Relaxed structures: W4SSe7

Biaxial strain was applied to W4SSe7 in the (0001) plane. Positive strain is tensile. The atoms and the rest of the lattice relaxed, so that the only stress is the imposed one.

W4SSe7 (P3m1), -2.4% biaxial strain in the (0001) plane, relaxed in PBE+D3(BJ) (VASP):
{"group": "P3m1", "cell": {"a": 3.186, "c": 25.655}, "sites": [["S", "1b", "1/3", "2/3", 0.9397], ["Se", "1b", "1/3", "2/3", 0.3072], ["Se", "1b", "1/3", "2/3", 0.4415], ["Se", "1b", "1/3", "2/3", 0.8117], ["Se", "1c", "2/3", "1/3", 0.0551], ["Se", "1c", "2/3", "1/3", 0.1895], ["Se", "1c", "2/3", "1/3", 0.5593], ["Se", "1c", "2/3", "1/3", 0.6936], ["W", "1b", "1/3", "2/3", 0.1223], ["W", "1b", "1/3", "2/3", 0.6265], ["W", "1c", "2/3", "1/3", 0.3744], ["W", "1c", "2/3", "1/3", 0.8792]]}

W4SSe7 (P3m1), -1.2% biaxial strain in the (0001) plane, relaxed in PBE+D3(BJ) (VASP):
{"group": "P3m1", "cell": {"a": 3.225, "c": 25.537}, "sites": [["S", "1b", "1/3", "2/3", 0.9394], ["Se", "1b", "1/3", "2/3", 0.3075], ["Se", "1b", "1/3", "2/3", 0.4412], ["Se", "1b", "1/3", "2/3", 0.8119], ["Se", "1c", "2/3", "1/3", 0.0554], ["Se", "1c", "2/3", "1/3", 0.1892], ["Se", "1c", "2/3", "1/3", 0.5596], ["Se", "1c", "2/3", "1/3", 0.6933], ["W", "1b", "1/3", "2/3", 0.1223], ["W", "1b", "1/3", "2/3", 0.6265], ["W", "1c", "2/3", "1/3", 0.3744], ["W", "1c", "2/3", "1/3", 0.8792]]}

W4SSe7 (P3m1), +1.2% biaxial strain in the (0001) plane, relaxed in PBE+D3(BJ) (VASP):
{"group": "P3m1", "cell": {"a": 3.303, "c": 25.304}, "sites": [["S", "1b", "1/3", "2/3", 0.9388], ["Se", "1b", "1/3", "2/3", 0.3081], ["Se", "1b", "1/3", "2/3", 0.4407], ["Se", "1b", "1/3", "2/3", 0.8124], ["Se", "1c", "2/3", "1/3", 0.0561], ["Se", "1c", "2/3", "1/3", 0.1887], ["Se", "1c", "2/3", "1/3", 0.5601], ["Se", "1c", "2/3", "1/3", 0.6927], ["W", "1b", "1/3", "2/3", 0.1224], ["W", "1b", "1/3", "2/3", 0.6264], ["W", "1c", "2/3", "1/3", 0.3744], ["W", "1c", "2/3", "1/3", 0.8792]]}

W4SSe7 (P3m1), +2.4% biaxial strain in the (0001) plane, relaxed in PBE+D3(BJ) (VASP):
{"group": "P3m1", "cell": {"a": 3.342, "c": 25.194}, "sites": [["S", "1b", "1/3", "2/3", 0.9386], ["Se", "1b", "1/3", "2/3", 0.3084], ["Se", "1b", "1/3", "2/3", 0.4404], ["Se", "1b", "1/3", "2/3", 0.8126], ["Se", "1c", "2/3", "1/3", 0.0564], ["Se", "1c", "2/3", "1/3", 0.1885], ["Se", "1c", "2/3", "1/3", 0.5603], ["Se", "1c", "2/3", "1/3", 0.6924], ["W", "1b", "1/3", "2/3", 0.1225], ["W", "1b", "1/3", "2/3", 0.6264], ["W", "1c", "2/3", "1/3", 0.3744], ["W", "1c", "2/3", "1/3", 0.8791]]}

W4SSe7 (P3m1), +2.4% biaxial strain in the (0001) plane, other dimensions held, relaxed in PBE+D3(BJ) (VASP):
{"group": "P3m1", "cell": {"a": 3.342, "c": 25.418}, "sites": [["S", "1b", "1/3", "2/3", 0.9381], ["Se", "1b", "1/3", "2/3", 0.3089], ["Se", "1b", "1/3", "2/3", 0.4399], ["Se", "1b", "1/3", "2/3", 0.8131], ["Se", "1c", "2/3", "1/3", 0.057], ["Se", "1c", "2/3", "1/3", 0.188], ["Se", "1c", "2/3", "1/3", 0.5608], ["Se", "1c", "2/3", "1/3", 0.6919], ["W", "1b", "1/3", "2/3", 0.1225], ["W", "1b", "1/3", "2/3", 0.6264], ["W", "1c", "2/3", "1/3", 0.3744], ["W", "1c", "2/3", "1/3", 0.8791]]}
